Relaxed structures: TiCoNiSi6

The amount of Ga in TiCoNiSi6 was varied, by putting it in place of one Si atom (next to 3 Co, 1 Ni and 6 Si) in cells of 36 and 9 atoms. In each cell the atoms and the lattice relaxed.

TiCoNiSi6 (P3m1), relaxed in AM05 (Quantum ESPRESSO):
{"group": "P3m1", "cell": {"a": 3.657, "c": 10.725}, "sites": [["Co", "1b", "1/3", "2/3", 0.0182], ["Ni", "1c", "2/3", "1/3", 0.3157], ["Si", "1a", 0, 0, 0.4071], ["Si", "1a", 0, 0, 0.9307], ["Si", "1b", "1/3", "2/3", 0.2297], ["Si", "1b", "1/3", "2/3", 0.8088], ["Si", "1c", "2/3", "1/3", 0.0953], ["Si", "1c", "2/3", "1/3", 0.528], ["Ti", "1a", 0, 0, 0.6665]]}

TiCoNiSi6 (P3m1), relaxed in LDA (CP2K):
{"group": "P3m1", "cell": {"a": 3.629, "c": 10.658}, "sites": [["Co", "1b", "1/3", "2/3", 0.0182], ["Ni", "1c", "2/3", "1/3", 0.3159], ["Si", "1a", 0, 0, 0.4076], ["Si", "1a", 0, 0, 0.9295], ["Si", "1b", "1/3", "2/3", 0.2298], ["Si", "1b", "1/3", "2/3", 0.8084], ["Si", "1c", "2/3", "1/3", 0.0962], ["Si", "1c", "2/3", "1/3", 0.5281], ["Ti", "1a", 0, 0, 0.6663]]}

Ga substituting for Si (next to 3 Co, 1 Ni and 6 Si) in TiCoNiSi6 (P3m1), 4.17% Ga, relaxed in PBE (our DFT code):
{"group": "P3m1", "cell": {"a": 7.395, "c": 10.912}, "sites": [["Co", "1b", "1/3", "2/3", 0.0188], ["Co", "3d", 0.344, 0.172, 0.0151], ["Ga", "1a", 0, 0, 0.0968], ["Ni", "1a", 0, 0, 0.3212], ["Ni", "3d", 0.0005, 0.5002, 0.3166], ["Si", "1a", 0, 0, 0.5295], ["Si", "1b", "1/3", "2/3", 0.2288], ["Si", "1b", "1/3", "2/3", 0.8104], ["Si", "1c", "2/3", "1/3", 0.4096], ["Si", "1c", "2/3", "1/3", 0.9213], ["Si", "3d", 0.0005, 0.5002, 0.097], ["Si", "3d", 0.0009, 0.5005, 0.5273], ["Si", "3d", 0.1665, 0.3329, 0.4107], ["Si", "3d", 0.1666, 0.3332, 0.9288], ["Si", "3d", 0.3325, 0.1662, 0.8082], ["Si", "3d", 0.3347, 0.1673, 0.2288], ["Ti", "1c", "2/3", "1/3", 0.6648], ["Ti", "3d", 0.1671, 0.3342, 0.6671]]}

Ga substituting for Si (next to 3 Co, 1 Ni and 6 Si) in TiCoNiSi6 (P3m1), 16.7% Ga, relaxed in PBE (our DFT code):
9
Lattice="3.701 0 0 -1.8505 3.2051 0 0 0 11.1115" pbc="T T T"
Co 0 0 0.084
Ga 0 2.137 1.131
Si 0 0 2.569
Ni 0 2.137 3.595
Si 1.85 1.068 4.601
Si 0 2.137 5.874
Ti 1.85 1.068 7.401
Si 0 0 8.949
Si 1.85 1.068 10.241

Ga substituting for Si (next to 3 Co, 1 Ni and 6 Si) in TiCoNiSi6 (P3m1), 16.7% Ga, relaxed in AM05 (Quantum ESPRESSO):
9
Lattice="3.6603 0 0 -1.8301 3.1699 0 0 0 10.9601" pbc="T T T"
Co 0 0 0.097
Ga 0 2.113 1.109
Si 0 0 2.536
Ni 0 2.113 3.537
Si 1.83 1.057 4.507
Si 0 2.113 5.795
Ti 1.83 1.057 7.298
Si 0 0 8.83
Si 1.83 1.057 10.132

Ga substituting for Si (next to 3 Co, 1 Ni and 6 Si) in TiCoNiSi6 (P3m1), 16.7% Ga, relaxed in r2SCAN (VASP):
9
Lattice="3.6798 0 0 -1.8399 3.1868 0 0 0 10.9953" pbc="T T T"
Co 0 0 0.103
Ga 0 2.125 1.121
Si 0 0 2.536
Ni 0 2.125 3.545
Si 1.84 1.062 4.522
Si 0 2.125 5.794
Ti 1.84 1.062 7.323
Si 0 0 8.876
Si 1.84 1.062 10.161

Ga substituting for Si (next to 3 Co, 1 Ni and 6 Si) in TiCoNiSi6 (P3m1), 16.7% Ga, relaxed in LDA (CP2K):
9
Lattice="3.6327 0 0 -1.8163 3.146 0 0 0 10.9022" pbc="T T T"
Co 0 0 0.091
Ga 0 2.097 1.118
Si 0 0 2.526
Ni 0 2.097 3.52
Si 1.816 1.049 4.493
Si 0 2.097 5.765
Ti 1.816 1.049 7.257
Si 0 0 8.775
Si 1.816 1.049 10.064
